Relaxed structures: Mg2CdZn3O6

In Mg2CdZn3O6, one Mg atom in 6 (site 2 of 2) was replaced by Li, Y or La. All runs used one cell of 36 atoms, in which the atoms and the lattice relaxed.

Mg2CdZn3O6 (Cm), relaxed in r2SCAN:
{"group": "Cm", "cell": {"a": 12.011, "b": 3.303, "c": 7.79, "beta": 104.36}, "sites": [["Cd", "2a", 0.0574, 0.5, 0.1103], ["Mg", "2a", 0.2217, 0, 0.4505], ["Mg", "2a", 0.4379, 0.5, 0.3955], ["O", "2a", 0.0171, 0, 0.6537], ["O", "2a", 0.0696, 0, 0.2922], ["O", "2a", 0.1943, 0.5, 0.9727], ["O", "2a", 0.2395, 0.5, 0.5901], ["O", "2a", 0.3452, 0, 0.3185], ["O", "2a", 0.3959, 0, 0.9109], ["Zn", "2a", 0.1134, 0.5, 0.7176], ["Zn", "2a", 0.2822, 0, 0.0557], ["Zn", "2a", 0.3865, 0.5, 0.7717]]}

Mg2CdZn3O6 (Cm), relaxed in PBEsol:
{"group": "Cm", "cell": {"a": 12.025, "b": 3.303, "c": 7.773, "beta": 104.43}, "sites": [["Cd", "2a", 0.0574, 0.5, 0.1096], ["Mg", "2a", 0.2216, 0, 0.4504], ["Mg", "2a", 0.4377, 0.5, 0.3947], ["O", "2a", 0.0175, 0, 0.6543], ["O", "2a", 0.0694, 0, 0.2907], ["O", "2a", 0.1943, 0.5, 0.9733], ["O", "2a", 0.2395, 0.5, 0.5912], ["O", "2a", 0.3449, 0, 0.3183], ["O", "2a", 0.3959, 0, 0.9112], ["Zn", "2a", 0.1135, 0.5, 0.7179], ["Zn", "2a", 0.2821, 0, 0.0559], ["Zn", "2a", 0.387, 0.5, 0.7719]]}

Li substituting for Mg (site 2 of 2) in Mg2CdZn3O6 (Cm), 1 in 6, relaxed in r2SCAN:
36
Lattice="-1.9663 0 7.5518 -5.9761 -4.9303 0.0012 5.9761 -4.9303 -0.0012" pbc="T T T"
Zn 3.27 -6.574 0.428
Zn -2.708 -4.925 0.421
Zn 3.268 -3.292 0.42
Cd 0.503 -8.183 0.883
Cd 0.503 -4.965 0.883
Cd 0.457 -1.643 0.852
O 0.251 -6.574 2.236
O -5.736 -4.927 2.209
O 0.24 -3.291 2.208
O -2.439 -1.643 2.342
O -2.494 -8.209 2.394
O -2.494 -4.939 2.394
Mg -1.518 -6.574 2.995
Mg 4.414 -4.946 2.979
Mg -1.562 -3.271 2.98
Li 1.784 -6.574 3.396
Mg -4.216 -4.915 3.404
Mg 1.76 -3.302 3.403
O -4.28 -6.574 4.466
O 1.708 -4.916 4.472
O -4.268 -3.301 4.473
O -7.06 -4.922 4.937
O -1.083 -3.295 4.936
O -1.11 -6.574 4.955
Zn -0.019 -8.193 5.379
Zn -0.019 -4.954 5.379
Zn -0.064 -1.643 5.411
Zn -2.882 -6.574 5.846
Zn 3.096 -4.934 5.804
Zn -2.88 -3.283 5.805
O -3.018 -8.225 6.903
O -3.018 -4.923 6.903
O -3.027 -1.643 6.87
O -5.577 -6.574 7.343
O 0.403 -4.929 7.325
O -5.573 -3.289 7.326

Li substituting for Mg (site 2 of 2) in Mg2CdZn3O6 (Cm), 1 in 6, relaxed in PBEsol:
36
Lattice="-1.9666 0 7.5358 -5.9803 -4.9276 0.0004 5.9803 -4.9276 -0.0004" pbc="T T T"
Zn 3.269 -6.57 0.433
Zn -2.714 -4.922 0.421
Zn 3.267 -3.291 0.421
Cd 0.459 -1.643 0.845
Cd 0.5 -8.177 0.874
Cd 0.5 -4.963 0.874
O 0.264 -6.57 2.225
O -5.74 -4.923 2.192
O 0.241 -3.29 2.192
O -2.452 -1.643 2.342
O -2.496 -8.204 2.386
O -2.496 -4.937 2.386
Mg -1.513 -6.57 2.982
Mg 4.418 -4.943 2.97
Mg -1.562 -3.27 2.97
Li 1.791 -6.57 3.387
Mg -4.22 -4.911 3.395
Mg 1.76 -3.302 3.395
O -4.285 -6.57 4.462
O 1.709 -4.921 4.467
O -4.271 -3.292 4.467
O -1.105 -6.57 4.949
O -7.06 -4.919 4.931
O -1.08 -3.294 4.931
Zn -0.016 -8.189 5.371
Zn -0.016 -4.951 5.371
Zn -0.062 -1.643 5.401
Zn -2.879 -6.57 5.832
Zn 3.102 -4.932 5.793
Zn -2.879 -3.281 5.794
O -3.023 -8.22 6.889
O -3.023 -4.921 6.889
O -3.03 -1.643 6.861
O -5.583 -6.57 7.329
O 0.401 -4.926 7.315
O -5.579 -3.286 7.316

Y substituting for Mg (site 2 of 2) in Mg2CdZn3O6 (Cm), 1 in 6, relaxed in r2SCAN:
36
Lattice="-1.9668 0 7.5943 -6.0657 -5.026 -0.0219 6.0657 -5.026 0.0219" pbc="T T T"
Zn 3.326 -6.701 0.377
Zn -2.751 -5.044 0.408
Zn 3.315 -3.333 0.43
Cd 0.468 -8.435 0.782
Cd 0.468 -4.968 0.782
Cd 0.466 -1.675 0.825
O 0.127 -6.701 2.084
O -5.762 -5.02 2.198
O 0.304 -3.356 2.22
O -2.511 -8.398 2.424
O -2.511 -5.005 2.424
O -2.436 -1.675 2.402
Mg -1.612 -6.701 2.976
Mg 4.592 -4.999 3.01
Mg -1.474 -3.378 2.988
Mg -4.252 -5.082 3.407
Mg 1.814 -3.295 3.429
Y 1.709 -6.701 3.476
O -4.293 -6.701 4.48
O 1.714 -4.885 4.582
O -4.352 -3.492 4.56
O -0.973 -6.701 4.905
O -7.156 -5.047 4.935
O -1.09 -3.329 4.957
Zn -0.096 -8.442 5.532
Zn -0.096 -4.96 5.532
Zn -0.021 -1.675 5.471
Zn -2.853 -6.701 5.842
Zn 3.203 -4.993 5.924
Zn -2.863 -3.383 5.902
O -3.061 -8.349 6.891
O -3.061 -5.054 6.891
O -3.06 -1.675 6.863
O -5.62 -6.701 7.381
O 0.467 -5.021 7.425
O -5.599 -3.355 7.403

Y substituting for Mg (site 2 of 2) in Mg2CdZn3O6 (Cm), 1 in 6, relaxed in PBEsol:
36
Lattice="-1.9742 0 7.568 -6.0753 -5.0198 -0.0184 6.0753 -5.0198 0.0184" pbc="T T T"
Zn 3.33 -6.693 0.374
Zn -2.758 -5.035 0.41
Zn 3.318 -3.331 0.428
Cd 0.471 -8.422 0.775
Cd 0.471 -4.964 0.775
Cd 0.475 -1.673 0.818
O 0.133 -6.693 2.075
O -5.773 -5.014 2.181
O 0.302 -3.352 2.2
O -2.519 -8.388 2.414
O -2.519 -4.998 2.414
O -2.448 -1.673 2.392
Mg -1.614 -6.693 2.963
Mg 4.597 -4.993 2.99
Mg -1.479 -3.374 2.971
Mg -4.262 -5.072 3.397
Mg 1.813 -3.294 3.416
Y 1.719 -6.693 3.451
O -4.309 -6.693 4.476
O -4.362 -3.475 4.549
O 1.713 -4.892 4.567
O -0.99 -6.693 4.9
O -7.164 -5.04 4.928
O -1.089 -3.326 4.946
Zn -0.098 -8.424 5.508
Zn -0.098 -4.962 5.508
Zn -0.023 -1.673 5.453
Zn -2.859 -6.693 5.826
Zn 3.212 -4.991 5.9
Zn -2.864 -3.375 5.881
O -3.073 -8.343 6.873
O -3.073 -5.043 6.873
O -3.066 -1.673 6.85
O -5.633 -6.693 7.363
O 0.459 -5.016 7.402
O -5.617 -3.35 7.383

La substituting for Mg (site 2 of 2) in Mg2CdZn3O6 (Cm), 1 in 6, relaxed in r2SCAN:
36
Lattice="-1.9902 0 7.603 -6.1297 -5.0279 -0.02 6.1297 -5.0279 0.02" pbc="T T T"
Zn 3.406 -6.704 0.345
Zn -2.798 -5.043 0.42
Zn 3.332 -3.337 0.44
Cd 0.459 -8.434 0.74
Cd 0.459 -4.974 0.74
Cd 0.455 -1.676 0.842
O 0.021 -6.704 2.015
O -5.774 -4.988 2.197
O 0.355 -3.392 2.217
O -2.284 -1.676 2.325
O -2.547 -8.42 2.445
O -2.547 -4.988 2.445
Mg -1.662 -6.704 2.985
Mg 4.704 -4.983 2.997
Mg -1.426 -3.397 2.977
La 1.76 -6.704 3.417
Mg -4.287 -5.094 3.427
Mg 1.843 -3.286 3.447
O -4.361 -6.704 4.501
O -4.429 -3.555 4.632
O 1.7 -4.825 4.652
O -1.015 -6.704 4.922
O -7.245 -5.048 4.944
O -1.115 -3.332 4.964
Zn -0.036 -1.676 5.491
Zn -0.11 -8.446 5.554
Zn -0.11 -4.962 5.554
Zn -2.912 -6.704 5.857
Zn 3.236 -4.979 5.925
Zn -2.894 -3.4 5.905
O -3.068 -1.676 6.848
O -3.13 -8.35 6.91
O -3.13 -5.057 6.91
O -5.702 -6.704 7.409
O -5.668 -3.344 7.433
O 0.461 -5.036 7.453

La substituting for Mg (site 2 of 2) in Mg2CdZn3O6 (Cm), 1 in 6, relaxed in PBEsol:
36
Lattice="-1.992 0 7.5773 -6.1295 -5.0263 -0.0185 6.1295 -5.0263 0.0185" pbc="T T T"
Zn 3.4 -6.702 0.349
Zn -2.797 -5.04 0.419
Zn 3.333 -3.337 0.438
Cd 0.463 -8.43 0.739
Cd 0.463 -4.973 0.739
Cd 0.463 -1.675 0.829
O 0.031 -6.702 2.005
O -5.781 -4.993 2.178
O 0.349 -3.384 2.196
O -2.311 -1.675 2.324
O -2.549 -8.416 2.432
O -2.549 -4.987 2.432
Mg -1.662 -6.702 2.971
Mg 4.695 -4.983 2.981
Mg -1.435 -3.394 2.962
La 1.754 -6.702 3.41
Mg -4.29 -5.091 3.413
Mg 1.839 -3.286 3.432
O -4.362 -6.702 4.496
O 1.7 -4.831 4.638
O -4.43 -3.546 4.619
O -1.015 -6.702 4.913
O -7.24 -5.047 4.935
O -1.11 -3.33 4.953
Zn -0.111 -8.44 5.534
Zn -0.111 -4.963 5.534
Zn -0.033 -1.675 5.472
Zn -2.904 -6.702 5.84
Zn 3.241 -4.981 5.904
Zn -2.889 -3.396 5.885
O -3.072 -1.675 6.832
O -3.127 -8.35 6.889
O -3.127 -5.053 6.889
O -5.7 -6.702 7.388
O 0.458 -5.034 7.43
O -5.672 -3.344 7.412
